Relaxed structures: GaAlSb2

A uniaxial stress strained GaAlSb2 along [11-20]. Positive strain is tensile. Indices refer to the conventional cell of the ordered crystal (R3m). On the cubic axes of the simpler crystal in which Al and Ga aren't told apart, [11-20] is of the type <110>. The atoms and the rest of the lattice relaxed, so that the only stress is the imposed one.

GaAlSb2 (R3m), -1.5% uniaxial strain along [11-20], relaxed in PBEsol (VASP):
{"group": "Cm", "cell": {"a": 7.559, "b": 4.278, "c": 7.557, "beta": 109.8}, "sites": [["Al", "2a", 0.4993, 0, 0.5003], ["Ga", "2a", 0.4995, 0.5, 0.0007], ["Sb", "2a", 0.1252, 0, 0.3731], ["Sb", "2a", 0.126, 0.5, 0.8759]]}

GaAlSb2 (R3m), -3% uniaxial strain along [11-20], relaxed in PBEsol (VASP):
{"group": "Cm", "cell": {"a": 7.593, "b": 4.213, "c": 7.592, "beta": 110.12}, "sites": [["Al", "2a", 0.4986, 0, 0.5009], ["Ga", "2a", 0.4989, 0.5, 0.0012], ["Sb", "2a", 0.1258, 0, 0.3724], ["Sb", "2a", 0.1266, 0.5, 0.8754]]}

GaAlSb2 (R3m), -4.5% uniaxial strain along [11-20], relaxed in PBEsol (VASP):
{"group": "Cm", "cell": {"a": 7.628, "b": 4.148, "c": 7.627, "beta": 110.42}, "sites": [["Al", "2a", 0.4981, 0, 0.5016], ["Ga", "2a", 0.4982, 0.5, 0.0018], ["Sb", "2a", 0.1265, 0, 0.3717], ["Sb", "2a", 0.1272, 0.5, 0.8749]]}

GaAlSb2 (R3m), -4.5% uniaxial strain along [11-20], other dimensions held, relaxed in PBEsol (VASP):
{"group": "Cm", "cell": {"a": 7.523, "b": 4.148, "c": 7.521, "beta": 109.48}, "sites": [["Al", "2a", 0.4978, 0, 0.5017], ["Ga", "2a", 0.4984, 0.5, 0.0018], ["Sb", "2a", 0.1262, 0, 0.3716], ["Sb", "2a", 0.1276, 0.5, 0.8749]]}
